Magnetic moments of GdCo9Ge4 (I4/mcm)

The starting structure is that of YCo9Si4 (I4/mcm), with Y replaced by Gd, and Si replaced by Ge.

Method
VASP relaxed the atoms and the lattice in PBE+U, with PBE PAW potentials (Co, Ge_d, Gd), a 520 eV cutoff, Gaussian smearing of 0.1 eV, U = 6 eV on Gd f and 5×5×5 k-points along the computed cell's own vectors. The spins are collinear and spin–orbit coupling is left out, so no moment has an orbital part. An atom's moment is the part within a sphere round it, so the atoms' moments needn't add up to the cell's. In a test, such moments on V to Ni lay typically 0.2 to 0.4 μB from measured ordered moments. In a test, a search of spin orders like the one below ended with antiparallel spins for three in four known antiferromagnets, and with parallel ones for seven in eight ferromagnets.

Computing times, on virtual CPUs of a shared Intel Xeon server
Method | k-points | Work | Runs | Total CPU time
PBE+U (VASP) | 5×5×5 | 1 cell of 28 atoms, relaxed | 3 | 15 h
A total includes any relaxation, mostly from another method's geometry, and further runs for band edges, spin states, other properties or references, whose cells and meshes can differ.

The PBE+U formation energy is against the pure elements, each relaxed by the same method, and has no fitted corrections. In a test on known compounds, such values lay typically 0.05 eV per atom from measured enthalpies, and over 0.18 in one case of ten. It doesn't show whether the crystal is stable against other compounds.

Structure
The crystal is tetragonal, I4/mcm (No. 140), with a = 7.864 Å, c = 11.800 Å. These and the sites are of the conventional cell, and the computed one has 28 atoms.

Element | Site | Position | Spin moment in PBE+U (μB)
Co | 16k | 0.1984, 0.0668, 0 | −1.20
Co | 16l | 0.3747, 0.1253, 0.1776 | −0.44
Co | 4d | 0, 1/2, 0 | −0.68
Ge | 16l | 0.1716, 0.3284, 0.1258 | 0.04
Gd | 4a | 0, 0, 1/4 | 6.94

Results
Net spin moment of the 28-atom cell: PBE+U gives 0.67 μB
Formation energy: PBE+U gives −0.253 eV/atom
Volume: PBE+U gives 13.03 Å³ per atom

In PBE+U the state given has antiparallel spins that don't cancel, and no gap or one of under 0.1 eV. Its spins started with sizes of 2.5 μB on Co and 7 μB on Gd. The crystal was first relaxed from a start with the spin of Gd opposed to those of the 3d metals, and one other pattern of signs was then tried at that geometry. The first state is the one given. The other had parallel spins, with a net moment of 27.62 μB for this cell, and lay 4 meV per atom of Co or Gd above it. So small a difference leaves the true order open. The relaxation kept the symmetry of the atoms and their starting spins. Any distortions of under 0.02 Å were then averaged out.